Relaxed structures: Ni3Fe

In Ni3Fe, one Fe atom in 8 was replaced by Ta or Re. All runs used one cell of 32 atoms, in which the atoms and the lattice relaxed.

Ta substituting for Fe in Ni3Fe (Pm-3m), 1 in 8, spin-polarized, relaxed in r2SCAN:
{"group": "Pm-3m", "cell": {"a": 7.065}, "sites": [["Fe", "1b", 0.5, 0.5, 0.5], ["Fe", "3c", 0, 0.5, 0.5], ["Fe", "3d", 0, 0, 0.5], ["Ni", "12i", 0, 0.254, 0.254], ["Ni", "12j", 0.251, 0.251, 0.5], ["Ta", "1a", 0, 0, 0]]}

Ta substituting for Fe in Ni3Fe (Pm-3m), 1 in 8, spin-polarized, relaxed in PBEsol:
{"group": "Pm-3m", "cell": {"a": 7.017}, "sites": [["Fe", "1b", 0.5, 0.5, 0.5], ["Fe", "3c", 0, 0.5, 0.5], ["Fe", "3d", 0, 0, 0.5], ["Ni", "12i", 0, 0.2542, 0.2542], ["Ni", "12j", 0.251, 0.251, 0.5], ["Ta", "1a", 0, 0, 0]]}

Ta substituting for Fe in Ni3Fe (Pm-3m), 1 in 8, spin-polarized, relaxed in r2SCAN+rVV10:
{"group": "Pm-3m", "cell": {"a": 7.041}, "sites": [["Fe", "1b", 0.5, 0.5, 0.5], ["Fe", "3c", 0, 0.5, 0.5], ["Fe", "3d", 0, 0, 0.5], ["Ni", "12i", 0, 0.2541, 0.2541], ["Ni", "12j", 0.251, 0.251, 0.5], ["Ta", "1a", 0, 0, 0]]}

Ta substituting for Fe in Ni3Fe (Pm-3m), 1 in 8, spin-polarized, relaxed in HSE06 (doubtful: the cells may be in different spin or electronic states, so their differences needn't come from the stated change):
{"group": "Pm-3m", "cell": {"a": 7.12}, "sites": [["Fe", "1b", 0.5, 0.5, 0.5], ["Fe", "3c", 0, 0.5, 0.5], ["Fe", "3d", 0, 0, 0.5], ["Ni", "12i", 0, 0.2522, 0.2522], ["Ni", "12j", 0.2507, 0.2507, 0.5], ["Ta", "1a", 0, 0, 0]]}

Re substituting for Fe in Ni3Fe (Pm-3m), 1 in 8, spin-polarized, relaxed in r2SCAN:
{"group": "Pm-3m", "cell": {"a": 7.048}, "sites": [["Fe", "1b", 0.5, 0.5, 0.5], ["Fe", "3c", 0, 0.5, 0.5], ["Fe", "3d", 0, 0, 0.5], ["Ni", "12i", 0, 0.2514, 0.2514], ["Ni", "12j", 0.2507, 0.2507, 0.5], ["Re", "1a", 0, 0, 0]]}

Re substituting for Fe in Ni3Fe (Pm-3m), 1 in 8, spin-polarized, relaxed in PBEsol:
{"group": "Pm-3m", "cell": {"a": 7.004}, "sites": [["Fe", "1b", 0.5, 0.5, 0.5], ["Fe", "3c", 0, 0.5, 0.5], ["Fe", "3d", 0, 0, 0.5], ["Ni", "12i", 0, 0.2511, 0.2511], ["Ni", "12j", 0.2505, 0.2505, 0.5], ["Re", "1a", 0, 0, 0]]}

Re substituting for Fe in Ni3Fe (Pm-3m), 1 in 8, spin-polarized, relaxed in r2SCAN+rVV10:
{"group": "Pm-3m", "cell": {"a": 7.024}, "sites": [["Fe", "1b", 0.5, 0.5, 0.5], ["Fe", "3c", 0, 0.5, 0.5], ["Fe", "3d", 0, 0, 0.5], ["Ni", "12i", 0, 0.2515, 0.2515], ["Ni", "12j", 0.2507, 0.2507, 0.5], ["Re", "1a", 0, 0, 0]]}

Re substituting for Fe in Ni3Fe (Pm-3m), 1 in 8, spin-polarized, relaxed in HSE06:
{"group": "Pm-3m", "cell": {"a": 7.138}, "sites": [["Fe", "1b", 0.5, 0.5, 0.5], ["Fe", "3c", 0, 0.5, 0.5], ["Fe", "3d", 0, 0, 0.5], ["Ni", "12i", 0, 0.2519, 0.2519], ["Ni", "12j", 0.2502, 0.2502, 0.5], ["Re", "1a", 0, 0, 0]]}
